Orthorhombic Li2GaAlO4 from first principles

This crystal was built from Li2FeAlO4 (Pmn21) by replacing Fe by Ga.

Structure relaxed by PBEsol in the program VASP. Also run on that structure: the hybrid HSE06 (VASP). Relaxed separately: the machine-learned potential PET-OMat-S and rSCAN (VASP).

Computing times, on virtual CPUs of a shared Intel Xeon server
Method | k-points | One run
PBEsol (VASP) | 5×6×6 | 4.5 min on 1 CPU
rSCAN (VASP) | 5×6×6 | 2.9 min on 4 CPUs
HSE06 (VASP) | 3×3×3 | 3.4 min on 12 CPUs
PET-OMat-S | n/a | under 1 s on 1 CPU
One run is the wall time to compute the 16-atom cell from scratch, at fixed geometry with those k-points, plus any analysis of its bands, orbitals and charges, which differs between methods.

data_Li2GaAlO4
_symmetry_space_group_name_H-M 'Pmn21'
_symmetry_Int_Tables_number 31
_cell_length_a 6.087
_cell_length_b 5.487
_cell_length_c 4.951
_cell_angle_alpha 90
_cell_angle_beta 90
_cell_angle_gamma 90
loop_
_atom_site_label
_atom_site_fract_x
_atom_site_fract_y
_atom_site_fract_z
Li1 0.2502 0.6651 0.0069
O1 0 0.8496 0.1429
O2 0 0.1382 0.6269
O3 0.2572 0.3204 0.1066
Al1 0 0.8345 0.5013
Ga1 0 0.1631 0.0018

Li has 4 O at 1.95 to 1.98 Å; Al has 4 O at 1.78 Å; Ga has 4 O at 1.86 Å.

Band gap (eV): PBEsol gives 3.75, HSE06 gives 5.69, rSCAN gives 4.50
Formation energy (eV/atom): PBEsol gives −2.438, rSCAN gives −2.633
Volume per atom (Å³): PBEsol gives 10.33, PET-OMat-S gives 10.64, rSCAN gives 10.26
Bulk modulus (GPa): PET-OMat-S gives 94
Harmonic-mean electron mass (m_e): PBEsol gives 0.416, rSCAN gives 0.432

In PBEsol the gap is nearly direct; the valence edge is mainly O p.

At 0 K, PET-OMat-S finds no imaginary vibration in a supercell of 32 atoms.